Relaxed structures: InGa3TeSe3

In InGa3TeSe3, one Se atom in 12 (site 3 of 3) was replaced by S, Br or Sb. All runs used one cell of 32 atoms, in which the atoms and the lattice relaxed.

InGa3TeSe3 (P3m1), relaxed in PBE+D3(BJ):
{"group": "P3m1", "cell": {"a": 3.921, "c": 16.207}, "sites": [["Ga", "1a", 0, 0, 0.581], ["Ga", "1b", "1/3", "2/3", 0.0822], ["Ga", "1b", "1/3", "2/3", 0.9318], ["In", "1a", 0, 0, 0.4192], ["Se", "1a", 0, 0, 0.1505], ["Se", "1c", "2/3", "1/3", 0.3364], ["Se", "1c", "2/3", "1/3", 0.6501], ["Te", "1a", 0, 0, 0.8488]]}

S substituting for Se (site 3 of 3) in InGa3TeSe3 (P3m1), 1 in 12, relaxed in PBE+D3(BJ):
{"group": "P3m1", "cell": {"a": 7.822, "c": 16.182}, "sites": [["Ga", "1b", "1/3", "2/3", 0.0694], ["Ga", "1b", "1/3", "2/3", 0.9186], ["Ga", "1c", "2/3", "1/3", 0.4181], ["Ga", "3d", 0.1634, 0.3268, 0.4178], ["Ga", "3d", 0.3332, 0.1666, 0.0683], ["Ga", "3d", 0.3333, 0.1666, 0.9177], ["In", "1c", "2/3", "1/3", 0.5799], ["In", "3d", 0.1657, 0.3315, 0.58], ["S", "1a", 0, 0, 0.3573], ["Se", "1a", 0, 0, 0.6646], ["Se", "1c", "2/3", "1/3", 0.849], ["Se", "3d", 0.0006, 0.5003, 0.6628], ["Se", "3d", 0.167, 0.3339, 0.8494], ["Se", "3d", 0.5001, 0.0003, 0.3491], ["Te", "1c", "2/3", "1/3", 0.1514], ["Te", "3d", 0.1661, 0.3323, 0.1521]]}

Br substituting for Se (site 3 of 3) in InGa3TeSe3 (P3m1), 1 in 12, spin-polarized, relaxed in PBE+D3(BJ):
{"group": "P3m1", "cell": {"a": 7.901, "c": 16.154}, "sites": [["Br", "1a", 0, 0, 0.3581], ["Ga", "1b", "1/3", "2/3", 0.0684], ["Ga", "1b", "1/3", "2/3", 0.917], ["Ga", "1c", "2/3", "1/3", 0.4153], ["Ga", "3d", 0.1856, 0.3711, 0.4219], ["Ga", "3d", 0.3325, 0.1662, 0.068], ["Ga", "3d", 0.333, 0.1665, 0.9169], ["In", "1c", "2/3", "1/3", 0.5791], ["In", "3d", 0.1716, 0.3432, 0.5831], ["Se", "1a", 0, 0, 0.6575], ["Se", "1c", "2/3", "1/3", 0.8499], ["Se", "3d", 0.0021, 0.501, 0.3456], ["Se", "3d", 0.1667, 0.3333, 0.8492], ["Se", "3d", 0.5026, 0.0052, 0.666], ["Te", "1c", "2/3", "1/3", 0.15], ["Te", "3d", 0.1665, 0.3329, 0.1508]]}

Sb substituting for Se (site 3 of 3) in InGa3TeSe3 (P3m1), 1 in 12, spin-polarized, relaxed in PBE+D3(BJ):
{"group": "P3m1", "cell": {"a": 7.912, "c": 15.913}, "sites": [["Ga", "1b", "1/3", "2/3", 0.0686], ["Ga", "1b", "1/3", "2/3", 0.9151], ["Ga", "1c", "2/3", "1/3", 0.4185], ["Ga", "3d", 0.1639, 0.3277, 0.4156], ["Ga", "3d", 0.3337, 0.1669, 0.9173], ["Ga", "3d", 0.3346, 0.1673, 0.0711], ["In", "1c", "2/3", "1/3", 0.5838], ["In", "3d", 0.1676, 0.3353, 0.5809], ["Sb", "1a", 0, 0, 0.331], ["Se", "1a", 0, 0, 0.6638], ["Se", "1c", "2/3", "1/3", 0.8488], ["Se", "3d", 0.0006, 0.5003, 0.6661], ["Se", "3d", 0.0015, 0.5008, 0.3523], ["Se", "3d", 0.1661, 0.3321, 0.8487], ["Te", "1c", "2/3", "1/3", 0.1552], ["Te", "3d", 0.1674, 0.3348, 0.1529]]}
